Relaxed structures: IrIn5

One point defect at a time was put into IrIn5: In vacancy (site 1 of 4); In vacancy (site 3 of 4). The perfect cell has 24 atoms. Its lattice was held, and the atoms relaxed.

IrIn5 (Pmma), relaxed in r2SCAN:
{"group": "Pmma", "cell": {"a": 8.877, "b": 4.157, "c": 7.422}, "sites": [["In", "2a", 0, 0, 0], ["In", "2e", 0.25, 0, 0.5687], ["In", "2f", 0.25, 0.5, 0.9102], ["In", "4j", 0.0588, 0.5, 0.3137], ["Ir", "2e", 0.25, 0, 0.1983]]}

IrIn5 (Pmma), relaxed in PBEsol:
{"group": "Pmma", "cell": {"a": 8.834, "b": 4.107, "c": 7.383}, "sites": [["In", "2a", 0, 0, 0], ["In", "2e", 0.25, 0, 0.5735], ["In", "2f", 0.25, 0.5, 0.9125], ["In", "4j", 0.0585, 0.5, 0.3154], ["Ir", "2e", 0.25, 0, 0.1993]]}

A neutral In vacancy (site 1 of 4) in IrIn5 (Pmma), 24-atom cell, relaxed in r2SCAN (doubtful: the result may have an error that comes from the set-up or the analysis):
{"group": "C2/m", "cell": {"a": 14.844, "b": 8.314, "c": 8.877, "beta": 90.0}, "sites": [["In", "2b", 0, 0.5, 0], ["In", "2c", 0, 0, 0.5], ["In", "2d", 0, 0.5, 0.5], ["In", "4i", 0.2089, 0.5, 0.7259], ["In", "4i", 0.2164, 0, 0.7743], ["In", "8j", 0.0361, 0.2277, 0.7685], ["In", "8j", 0.1538, 0.2307, 0.0578], ["In", "8j", 0.1566, 0.2559, 0.4441], ["Ir", "4i", 0.0999, 0.5, 0.2486], ["Ir", "4i", 0.1055, 0, 0.2611]]}

A neutral In vacancy (site 1 of 4) in IrIn5 (Pmma), 24-atom cell, relaxed in PBEsol (doubtful: the result may have an error that comes from the set-up or the analysis):
{"group": "C2/m", "cell": {"a": 14.767, "b": 8.214, "c": 8.834, "beta": 90.0}, "sites": [["In", "2b", 0, 0.5, 0], ["In", "2c", 0, 0, 0.5], ["In", "2d", 0, 0.5, 0.5], ["In", "4i", 0.2066, 0.5, 0.7341], ["In", "4i", 0.2145, 0, 0.7649], ["In", "8j", 0.0356, 0.2275, 0.7696], ["In", "8j", 0.1549, 0.2327, 0.0572], ["In", "8j", 0.1572, 0.2547, 0.445], ["Ir", "4i", 0.1001, 0.5, 0.2487], ["Ir", "4i", 0.1058, 0, 0.26]]}

A neutral In vacancy (site 3 of 4) in IrIn5 (Pmma), 24-atom cell, relaxed in r2SCAN (doubtful: the result may have an error that comes from the set-up or the analysis):
{"group": "Amm2", "cell": {"a": 8.877, "b": 8.314, "c": 14.844}, "sites": [["In", "2a", 0, 0, 0.2053], ["In", "2a", 0, 0, 0.7131], ["In", "2b", 0.5, 0, 0.7959], ["In", "4c", 0.1837, 0, 0.4083], ["In", "4c", 0.1927, 0, 0.9073], ["In", "4c", 0.2854, 0, 0.5964], ["In", "4c", 0.3284, 0, 0.0942], ["In", "4d", 0, 0.2461, 0.0345], ["In", "4e", 0.5, 0.2113, 0.4556], ["In", "8f", 0.2717, 0.2301, 0.2574], ["Ir", "4d", 0, 0.2472, 0.8447], ["Ir", "4e", 0.5, 0.2257, 0.6404]]}

A neutral In vacancy (site 3 of 4) in IrIn5 (Pmma), 24-atom cell, relaxed in PBEsol (doubtful: the result may have an error that comes from the set-up or the analysis):
{"group": "Amm2", "cell": {"a": 8.834, "b": 8.214, "c": 14.767}, "sites": [["In", "2a", 0, 0, 0.2061], ["In", "2a", 0, 0, 0.7133], ["In", "2b", 0.5, 0, 0.7947], ["In", "4c", 0.1835, 0, 0.4097], ["In", "4c", 0.1937, 0, 0.9068], ["In", "4c", 0.2837, 0, 0.5966], ["In", "4c", 0.3278, 0, 0.0926], ["In", "4d", 0, 0.2437, 0.0364], ["In", "4e", 0.5, 0.2119, 0.4541], ["In", "8f", 0.2726, 0.2275, 0.2575], ["Ir", "4d", 0, 0.2474, 0.8449], ["Ir", "4e", 0.5, 0.2249, 0.6401]]}
